Crystal record: VMnAg5 (Cm)

The starting structure is that of Mn2Au5 (C2/m), with Au replaced by Ag and half of the Mn replaced by V in one ordered arrangement.

Structure relaxed by PBEsol in a DFT program. Relaxed separately: the machine-learned potential PET-OMat-S.

Computing times, on virtual CPUs of a shared Intel Xeon (Granite Rapids) server
Method | k-points | One run
PBEsol | 10×10×6 | 93 s on 12 CPUs
PET-OMat-S | n/a | under 1 s on 1 CPU
One run is the wall time to compute the 7-atom cell from scratch, at fixed geometry with those k-points, plus any analysis of its bands, orbitals and charges, which differs between methods.

The density of states is a broadened average over interpolated bands, and can be 20% or more from the value at the Fermi level itself. The formation energy's elemental references include antiferromagnetic fcc Mn. Bulk VMnAg5 was computed with parallel spins. At its relaxed geometry under PBEsol, the lower of two antiparallel starts ends about 80 meV per magnetic atom lower, so the moment, gap and stability given are not the ground state's. The k-mesh alone can make changes of about 3% in the density of states, so its trend here is hardly resolved.

The crystal is monoclinic, Cm (No. 8), with a = 9.028 Å, b = 3.938 Å, c = 6.376 Å, β = 97.2°. Its sites are V 2a (0.426, 0, 0.284); Mn 2a (0.573, 0, 0.716); Ag 2a (0.859, 0, 0.570), 2a (0.712, 0, 0.143), 2a (0.288, 0, 0.856), 2a (0.140, 0, 0.432), 2a (0.001, 0, 0.999).

At 0 K, PET-OMat-S finds no imaginary vibration in a supercell of 56 atoms. In PBEsol it is unstable against its elements.

Property | PBEsol | PET-OMat-S
Formation energy (eV/atom) | 0.296 | 0.238
Spin moment per atom (μB) | 0.94 | n/a
Volume per atom (Å³) | 16.06 | 17.09
Bulk modulus (GPa) | n/a | 86
Density of states at E_F (states/eV per atom) | 0.79 | n/a

It has no band gap in PBEsol, and the states at the Fermi level are mainly V d.